Relaxed structures: Sb2Te3

In a sheet of Sb2Te3, every Sb atom was replaced by In or Bi. Each began in the structure of Sb2Te3, and the atoms and the in-plane lattice relaxed within its symmetry.

A sheet of In2Te3, relaxed in PBEsol (Quantum ESPRESSO):
10
Lattice="10.932 0 0 0 4.2207 0 0 0 19.7244" pbc="T T F"
Te 8.667 3.166 7.183
Te 4.489 1.055 8.227
In 10.238 1.055 8.504
Te 1.399 3.166 8.48
In 6.334 3.166 8.629
In 4.598 1.055 11.096
Te 9.533 1.055 11.244
In 0.694 3.166 11.22
Te 6.443 3.166 11.497
Te 2.265 1.055 12.541

A sheet of Bi2Te3, relaxed in PBEsol (Quantum ESPRESSO):
10
Lattice="10.7337 0 0 0 4.3392 0 0 0 20.2233" pbc="T T F"
Te 8.85 3.254 6.835
Te 5.179 1.085 8.145
Bi 10.401 1.085 8.213
Bi 6.929 3.254 9.311
Te 1.848 3.254 9.516
Te 8.885 1.085 10.707
Bi 3.805 1.085 10.913
Bi 0.333 3.254 12.01
Te 5.555 3.254 12.078
Te 1.883 1.085 13.388

A sheet of In2Te3, held on the lattice of Sb2Te3, relaxed in PBEsol (Quantum ESPRESSO):
10
Lattice="10.4336 0 0 0 4.2214 0 0 0 18.4694" pbc="T T F"
Te 8.329 3.166 6.412
Te 4.277 1.055 7.598
In 9.823 1.055 7.813
Te 1.46 3.166 7.954
In 6.102 3.166 8.004
In 4.332 1.055 10.465
Te 8.974 1.055 10.516
In 0.611 3.166 10.657
Te 6.157 3.166 10.871
Te 2.105 1.055 12.058
